Relaxed structures: SnSi6C7

The amount of N in SnSi6C7 was varied, by putting it in place of one C atom (next to 3 Si) in cells of 42, 28 and 14 atoms. In each cell the atoms and the lattice relaxed.

SnSi6C7 (R3), relaxed in LDA (VASP):
{"group": "R3", "cell": {"a": 8.283, "c": 7.675}, "sites": [["C", "3a", 0, 0, 0.7398], ["C", "9b", 0.0559, 0.2629, 0.3691], ["C", "9b", 0.1394, 0.7112, 0.7174], ["Si", "9b", 0.0442, 0.238, 0.1259], ["Si", "9b", 0.1424, 0.7116, 0.4697], ["Sn", "3a", 0, 0, 0.464]]}

SnSi6C7 (R3), relaxed in LAK (VASP):
{"group": "R3", "cell": {"a": 8.352, "c": 7.739}, "sites": [["C", "3a", 0, 0, 0.7407], ["C", "9b", 0.0559, 0.2637, 0.3688], ["C", "9b", 0.1393, 0.7113, 0.7174], ["Si", "9b", 0.0442, 0.2385, 0.1261], ["Si", "9b", 0.1431, 0.7119, 0.4696], ["Sn", "3a", 0, 0, 0.4638]]}

N substituting for C (next to 3 Si) in SnSi6C7 (R3), 4.76% N, relaxed in r2SCAN (our DFT code):
{"group": "P3", "cell": {"a": 8.302, "c": 7.705}, "sites": [["C", "1b", "1/3", "2/3", 0.4077], ["C", "1c", "2/3", "1/3", 0.0734], ["C", "3d", 0.0558, 0.2633, 0.3699], ["C", "3d", 0.0703, 0.4593, 0.036], ["C", "3d", 0.1397, 0.7138, 0.7172], ["C", "3d", 0.2371, 0.1926, 0.0493], ["C", "3d", 0.4009, 0.1251, 0.7019], ["C", "3d", 0.4724, 0.3779, 0.3837], ["N", "1a", 0, 0, 0.7433], ["Si", "3d", 0.0444, 0.238, 0.1259], ["Si", "3d", 0.0945, 0.4733, 0.7933], ["Si", "3d", 0.1426, 0.7114, 0.4697], ["Si", "3d", 0.2375, 0.192, 0.8044], ["Si", "3d", 0.4291, 0.1399, 0.4588], ["Si", "3d", 0.4759, 0.3784, 0.1357], ["Sn", "1a", 0, 0, 0.4585], ["Sn", "1b", "1/3", "2/3", 0.1318], ["Sn", "1c", "2/3", "1/3", 0.798]]}

N substituting for C (next to 3 Si) in SnSi6C7 (R3), 4.76% N, relaxed in PBEsol (our DFT code):
{"group": "P3", "cell": {"a": 8.298, "c": 7.702}, "sites": [["C", "1b", "1/3", "2/3", 0.4076], ["C", "1c", "2/3", "1/3", 0.0734], ["C", "3d", 0.056, 0.2634, 0.3698], ["C", "3d", 0.0702, 0.4595, 0.0359], ["C", "3d", 0.1398, 0.7139, 0.7173], ["C", "3d", 0.237, 0.1926, 0.0494], ["C", "3d", 0.4009, 0.1252, 0.7017], ["C", "3d", 0.4723, 0.3777, 0.3837], ["N", "1a", 0, 0, 0.7434], ["Si", "3d", 0.0444, 0.2379, 0.1258], ["Si", "3d", 0.0946, 0.4736, 0.7931], ["Si", "3d", 0.1423, 0.7112, 0.4698], ["Si", "3d", 0.2376, 0.1922, 0.8045], ["Si", "3d", 0.4293, 0.1401, 0.4586], ["Si", "3d", 0.4755, 0.3782, 0.1359], ["Sn", "1a", 0, 0, 0.4587], ["Sn", "1b", "1/3", "2/3", 0.1318], ["Sn", "1c", "2/3", "1/3", 0.798]]}

N substituting for C (next to 3 Si) in SnSi6C7 (R3), 7.14% N, relaxed in r2SCAN (our DFT code):
{"group": "R3", "cell": {"a": 8.29, "c": 15.41}, "sites": [["C", "3a", 0, 0, 0.1297], ["C", "9b", 0.0558, 0.7926, 0.8152], ["C", "9b", 0.0572, 0.7915, 0.3155], ["C", "9b", 0.1391, 0.4254, 0.6418], ["C", "9b", 0.1409, 0.4296, 0.1418], ["N", "3a", 0, 0, 0.6281], ["Si", "9b", 0.0444, 0.8062, 0.4368], ["Si", "9b", 0.0454, 0.8074, 0.937], ["Si", "9b", 0.1417, 0.4293, 0.2644], ["Si", "9b", 0.1422, 0.4309, 0.7655], ["Sn", "3a", 0, 0, 0.2675], ["Sn", "3a", 0, 0, 0.7703]]}

N substituting for C (next to 3 Si) in SnSi6C7 (R3), 7.14% N, relaxed in PBEsol (our DFT code):
{"group": "R3", "cell": {"a": 8.286, "c": 15.404}, "sites": [["C", "3a", 0, 0, 0.1297], ["C", "9b", 0.056, 0.7928, 0.8153], ["C", "9b", 0.0573, 0.7916, 0.3155], ["C", "9b", 0.1391, 0.4254, 0.6418], ["C", "9b", 0.1408, 0.4297, 0.1418], ["N", "3a", 0, 0, 0.628], ["Si", "9b", 0.0443, 0.8064, 0.4369], ["Si", "9b", 0.0455, 0.8077, 0.9371], ["Si", "9b", 0.1414, 0.4293, 0.2643], ["Si", "9b", 0.1419, 0.4307, 0.7655], ["Sn", "3a", 0, 0, 0.2675], ["Sn", "3a", 0, 0, 0.7702]]}

N substituting for C (next to 3 Si) in SnSi6C7 (R3), 14.3% N, relaxed in r2SCAN (our DFT code):
{"group": "R3", "cell": {"a": 8.26, "c": 7.703}, "sites": [["C", "9b", 0.0567, 0.266, 0.3696], ["C", "9b", 0.1401, 0.7135, 0.7153], ["N", "3a", 0, 0, 0.7455], ["Si", "9b", 0.0453, 0.2372, 0.1267], ["Si", "9b", 0.1415, 0.7123, 0.4704], ["Sn", "3a", 0, 0, 0.4586]]}

N substituting for C (next to 3 Si) in SnSi6C7 (R3), 14.3% N, relaxed in PBEsol (our DFT code):
{"group": "R3", "cell": {"a": 8.258, "c": 7.699}, "sites": [["C", "9b", 0.0568, 0.266, 0.3695], ["C", "9b", 0.1402, 0.7134, 0.7155], ["N", "3a", 0, 0, 0.7452], ["Si", "9b", 0.0454, 0.2371, 0.1265], ["Si", "9b", 0.1412, 0.712, 0.4704], ["Sn", "3a", 0, 0, 0.4589]]}

N substituting for C (next to 3 Si) in SnSi6C7 (R3), 14.3% N, relaxed in LDA (VASP):
{"group": "R3", "cell": {"a": 8.222, "c": 7.667}, "sites": [["C", "9b", 0.0567, 0.2656, 0.3697], ["C", "9b", 0.1403, 0.7134, 0.7154], ["N", "3a", 0, 0, 0.7451], ["Si", "9b", 0.0454, 0.2371, 0.1266], ["Si", "9b", 0.1412, 0.712, 0.4704], ["Sn", "3a", 0, 0, 0.4588]]}

N substituting for C (next to 3 Si) in SnSi6C7 (R3), 14.3% N, relaxed in LAK (VASP):
{"group": "R3", "cell": {"a": 8.281, "c": 7.728}, "sites": [["C", "9b", 0.0565, 0.2668, 0.3693], ["C", "9b", 0.1399, 0.7135, 0.7152], ["N", "3a", 0, 0, 0.746], ["Si", "9b", 0.0451, 0.2369, 0.1271], ["Si", "9b", 0.1416, 0.7128, 0.4704], ["Sn", "3a", 0, 0, 0.4579]]}
